Relaxed structures: Au8Ga3Sn2

In Au8Ga3Sn2, one Ga atom in 6 (8-fold site) was replaced by Si, Zn or Ge. All runs used one cell of 26 atoms, in which the atoms and the lattice relaxed.

Au8Ga3Sn2 (C2/m), relaxed in HSE06:
{"group": "C2/m", "cell": {"a": 13.736, "b": 7.865, "c": 5.063, "beta": 100.94}, "sites": [["Au", "4i", 0.1069, 0.5, 0.6478], ["Au", "4i", 0.1464, 0, 0.4073], ["Au", "8j", 0.1513, 0.1869, 0.9141], ["Ga", "2a", 0, 0, 0], ["Ga", "4h", 0, 0.2276, 0.5], ["Sn", "4i", 0.1768, 0.5, 0.1915]]}

Au8Ga3Sn2 (C2/m), relaxed in HSEsol:
{"group": "C2/m", "cell": {"a": 13.459, "b": 7.779, "c": 5.013, "beta": 100.38}, "sites": [["Au", "4i", 0.1061, 0.5, 0.6475], ["Au", "4i", 0.1495, 0, 0.4029], ["Au", "8j", 0.1515, 0.1864, 0.9089], ["Ga", "2a", 0, 0, 0], ["Ga", "4h", 0, 0.2247, 0.5], ["Sn", "4i", 0.1743, 0.5, 0.1876]]}

Si substituting for Ga (8-fold site) in Au8Ga3Sn2 (C2/m), 1 in 6, relaxed in r2SCAN:
26
Lattice="0 -7.8269 0 6.9239 3.9134 0.0062 -2.0825 0 9.8826" pbc="T T T"
Au 4.846 -2.447 0.354
Au 4.76 2.404 0.451
Sn 2.344 -3.897 1.004
Au 5.134 -0.07 1.778
Au 1.429 0.146 2.031
Si -0.521 -6.044 2.471
Ga -0.521 -1.796 2.471
Au 4.453 -3.768 2.916
Au 0.749 -3.983 3.169
Sn 3.538 0.016 3.944
Au 1.123 -1.509 4.497
Au 1.037 -6.36 4.593
Ga 5.854 3.815 5.012
Au 3.657 2.454 5.31
Au 3.699 -2.427 5.362
Sn 1.216 -3.91 5.93
Au 4.069 0.021 6.669
Au 0.527 -0.009 6.981
Ga -1.562 -6.031 7.412
Ga -1.562 -1.767 7.412
Au 3.273 -3.922 7.849
Au -0.269 -3.893 8.161
Sn 2.584 0.003 8.9
Au 0.101 -6.341 9.468
Au 0.143 -1.46 9.52
Ga -2.054 -0.099 9.818

Si substituting for Ga (8-fold site) in Au8Ga3Sn2 (C2/m), 1 in 6, relaxed in PBEsol:
26
Lattice="0 -7.778 0 6.8197 3.889 0.0853 -1.9382 0 9.7891" pbc="T T T"
Au 4.735 -2.442 0.426
Au 4.682 2.402 0.51
Sn 2.271 -3.882 1.047
Au 5.141 -0.064 1.753
Au 1.485 0.13 2.02
Si -0.485 -6.035 2.447
Ga -0.485 -1.755 2.447
Au 4.365 -3.759 2.96
Au 0.709 -3.953 3.227
Sn 3.58 0.007 3.933
Au 1.168 -1.487 4.47
Au 1.116 -6.331 4.554
Ga 5.827 3.835 5.04
Au 3.662 2.445 5.322
Au 3.678 -2.423 5.391
Sn 1.224 -3.886 5.924
Au 4.148 0.021 6.61
Au 0.65 -0.031 6.921
Ga -1.454 -6.027 7.342
Ga -1.454 -1.729 7.342
Au 3.262 -3.92 7.848
Au -0.236 -3.868 8.159
Sn 2.689 0.003 8.845
Au 0.235 -6.312 9.378
Au 0.251 -1.444 9.447
Ga -1.915 -0.054 9.729

Si substituting for Ga (8-fold site) in Au8Ga3Sn2 (C2/m), 1 in 6, relaxed in HSE06:
26
Lattice="0 -7.8543 0 6.8758 3.9271 0.0674 -1.9806 0 9.8981" pbc="T T T"
Au 4.778 -2.466 0.428
Au 4.725 2.415 0.52
Sn 2.299 -3.918 1.007
Au 5.127 -0.077 1.803
Au 1.492 0.146 2.039
Si -0.495 -6.072 2.475
Ga -0.495 -1.806 2.475
Au 4.393 -3.781 2.977
Au 0.758 -4.004 3.213
Sn 3.587 0.009 4.009
Au 1.16 -1.512 4.496
Au 1.108 -6.393 4.588
Ga 5.864 3.875 5.073
Au 3.69 2.473 5.378
Au 3.697 -2.445 5.453
Sn 1.235 -3.932 5.937
Au 4.086 0.025 6.707
Au 0.645 -0.029 6.986
Ga -1.485 -6.04 7.424
Ga -1.485 -1.781 7.424
Au 3.26 -3.956 7.929
Au -0.181 -3.902 8.207
Sn 2.67 -0.004 8.977
Au 0.208 -6.372 9.462
Au 0.215 -1.454 9.537
Ga -1.959 -0.052 9.842

Zn substituting for Ga (8-fold site) in Au8Ga3Sn2 (C2/m), 1 in 6, relaxed in r2SCAN:
26
Lattice="0 -7.8162 0 6.9089 3.9081 0.002 -2.0855 0 9.9097" pbc="T T T"
Ga 6.884 -3.859 0.039
Au 4.712 -2.441 0.433
Au 4.729 2.441 0.389
Sn 2.243 -3.915 0.981
Au 5.098 0.003 1.756
Au 1.549 -0.02 2.043
Zn -0.521 -6.062 2.477
Ga -0.521 -1.755 2.477
Au 4.317 -3.928 2.914
Au 0.768 -3.905 3.2
Sn 3.624 -0.007 3.976
Au 1.154 -6.349 4.524
Au 1.137 -1.467 4.568
Ga -1.017 -7.767 4.918
Au 3.722 2.44 5.349
Au 3.702 -2.446 5.352
Sn 1.239 -3.921 5.924
Au 4.024 -0.001 6.722
Au 0.48 -0.004 6.987
Ga -1.564 -6.049 7.432
Ga -1.564 -1.768 7.432
Au 3.301 -3.912 7.88
Au -0.244 -3.909 8.144
Sn 2.542 -0.013 8.943
Au 0.079 -6.354 9.515
Au 0.059 -1.468 9.517

Zn substituting for Ga (8-fold site) in Au8Ga3Sn2 (C2/m), 1 in 6, relaxed in PBEsol:
26
Lattice="0 -7.7649 0 6.7895 3.8824 0.0553 -1.973 0 9.8533" pbc="T T T"
Ga 6.767 -3.834 0.093
Au 4.611 -2.437 0.488
Au 4.636 2.433 0.453
Sn 2.157 -3.891 0.993
Au 5.064 -0.002 1.752
Au 1.61 -0.013 2.025
Zn -0.493 -6.06 2.463
Ga -0.493 -1.71 2.463
Au 4.193 -3.895 2.957
Au 0.739 -3.884 3.23
Sn 3.646 -0.009 3.989
Au 1.192 -6.32 4.494
Au 1.167 -1.45 4.529
Ga -0.964 -7.716 4.889
Au 3.657 -2.44 5.387
Au 3.684 2.437 5.38
Sn 1.212 -3.899 5.909
Au 4.046 0.001 6.69
Au 0.599 -0.002 6.939
Ga -1.48 -6.043 7.39
Ga -1.48 -1.717 7.39
Au 3.23 -3.884 7.896
Au -0.216 -3.881 8.145
Sn 2.618 -0.017 8.927
Au 0.173 -6.322 9.448
Au 0.146 -1.446 9.455

Zn substituting for Ga (8-fold site) in Au8Ga3Sn2 (C2/m), 1 in 6, relaxed in HSE06:
26
Lattice="0 -7.8449 0 6.8439 3.9225 0.0455 -2.0034 0 9.9591" pbc="T T T"
Ga 6.822 -3.88 0.075
Au 4.653 -2.465 0.484
Au 4.674 2.463 0.463
Sn 2.186 -3.929 0.957
Au 5.026 0 1.793
Au 1.622 -0.011 2.04
Zn -0.501 -6.083 2.49
Ga -0.501 -1.774 2.49
Au 4.22 -3.933 2.985
Au 0.816 -3.923 3.232
Sn 3.657 -0.006 4.068
Au 1.189 -6.388 4.541
Au 1.168 -1.46 4.562
Ga -0.979 -7.802 4.95
Au 3.684 -2.465 5.449
Au 3.71 2.462 5.442
Sn 1.22 -3.936 5.925
Au 4.002 0.001 6.786
Au 0.602 -0.006 7.014
Ga -1.503 -6.065 7.469
Ga -1.503 -1.774 7.469
Au 3.237 -3.928 7.97
Au -0.163 -3.922 8.199
Sn 2.618 -0.014 9.059
Au 0.154 -6.387 9.535
Au 0.129 -1.46 9.542

Ge substituting for Ga (8-fold site) in Au8Ga3Sn2 (C2/m), 1 in 6, relaxed in r2SCAN:
26
Lattice="0 -7.846 0 6.9356 3.923 0.0278 -2.0554 0 9.875" pbc="T T T"
Ga 0.005 -0.008 0.008
Au 4.753 -2.438 0.354
Au 4.772 2.447 0.431
Sn 2.303 -3.921 0.998
Au 5.121 -0.006 1.751
Au 1.56 0.013 2.039
Ge -0.514 -6.062 2.469
Ga -0.514 -1.785 2.469
Au 4.348 -3.91 2.927
Au 0.786 -3.929 3.214
Sn 3.605 0.002 3.967
Au 1.136 -1.476 4.534
Au 1.155 -6.361 4.611
Ga 5.903 3.915 4.957
Au 3.749 2.443 5.347
Au 3.73 -2.443 5.356
Sn 1.274 -3.908 5.946
Au 4.102 -0.005 6.695
Au 0.501 -0.016 6.974
Ga -1.542 -6.064 7.406
Ga -1.542 -1.79 7.406
Au 3.351 -3.939 7.866
Au -0.249 -3.928 8.145
Sn 2.579 0.015 8.894
Au 0.122 -6.366 9.484
Au 0.104 -1.48 9.493

Ge substituting for Ga (8-fold site) in Au8Ga3Sn2 (C2/m), 1 in 6, relaxed in PBEsol:
26
Lattice="0 -7.7887 0 6.8282 3.8944 0.1027 -1.9166 0 9.8026" pbc="T T T"
Ga 0.006 -0.009 0.002
Au 4.667 -2.429 0.429
Au 4.68 2.441 0.497
Sn 2.23 -3.891 1.035
Au 5.119 -0.004 1.745
Au 1.61 0.014 2.028
Ge -0.479 -6.052 2.451
Ga -0.479 -1.74 2.451
Au 4.259 -3.881 2.976
Au 0.751 -3.899 3.259
Sn 3.64 0.003 3.969
Au 1.19 -1.453 4.507
Au 1.203 -6.324 4.575
Ga 5.864 3.886 5.002
Au 3.711 -2.436 5.387
Au 3.726 2.435 5.382
Sn 1.267 -3.878 5.946
Au 4.175 -0.006 6.648
Au 0.63 -0.018 6.93
Ga -1.437 -6.055 7.352
Ga -1.437 -1.744 7.352
Au 3.324 -3.913 7.877
Au -0.222 -3.9 8.158
Sn 2.686 0.016 8.86
Au 0.243 -6.33 9.419
Au 0.228 -1.46 9.425

Ge substituting for Ga (8-fold site) in Au8Ga3Sn2 (C2/m), 1 in 6, relaxed in HSE06:
26
Lattice="0 -7.8757 0 6.8816 3.9378 0.0901 -1.9508 0 9.8934" pbc="T T T"
Ga 0.007 -0.012 0.008
Au 4.716 -2.454 0.433
Au 4.726 2.46 0.507
Sn 2.265 -3.935 0.995
Au 5.095 -0.009 1.791
Au 1.626 0.022 2.043
Ge -0.488 -6.083 2.473
Ga -0.488 -1.795 2.473
Au 4.28 -3.915 2.994
Au 0.811 -3.947 3.246
Sn 3.641 0.003 4.042
Au 1.18 -1.478 4.53
Au 1.19 -6.392 4.604
Ga 5.899 3.926 5.029
Au 3.736 -2.461 5.441
Au 3.747 2.462 5.43
Sn 1.281 -3.924 5.954
Au 4.132 -0.003 6.733
Au 0.623 -0.019 6.985
Ga -1.463 -6.083 7.42
Ga -1.463 -1.797 7.42
Au 3.332 -3.957 7.945
Au -0.177 -3.94 8.197
Sn 2.675 0.014 8.976
Au 0.219 -6.398 9.489
Au 0.209 -1.476 9.5

Ge substituting for Ga (8-fold site) in Au8Ga3Sn2 (C2/m), 1 in 6, relaxed in HSEsol:
26
Lattice="0 -7.7886 0 6.7522 3.8943 0.1182 -1.8721 0 9.7987" pbc="T T T"
Ga 0.01 -0.016 0.002
Au 4.623 -2.432 0.478
Au 4.627 2.439 0.544
Sn 2.2 -3.892 0.981
Au 5.02 -0.006 1.792
Au 1.645 0.021 2.012
Ge -0.468 -6.034 2.45
Ga -0.468 -1.757 2.45
Au 4.171 -3.874 3.006
Au 0.796 -3.9 3.225
Sn 3.616 0.002 4.036
Au 1.193 -6.326 4.539
Au 1.189 -1.455 4.474
Ga 5.806 3.878 5.015
Au 3.678 -2.439 5.434
Au 3.685 2.439 5.424
Sn 1.251 -3.881 5.893
Au 4.1 -0.002 6.687
Au 0.686 -0.018 6.908
Ga -1.404 -6.035 7.349
Ga -1.404 -1.757 7.349
Au 3.258 -3.912 7.908
Au -0.156 -3.896 8.129
Sn 2.693 0.013 8.923
Au 0.266 -6.333 9.382
Au 0.259 -1.455 9.392
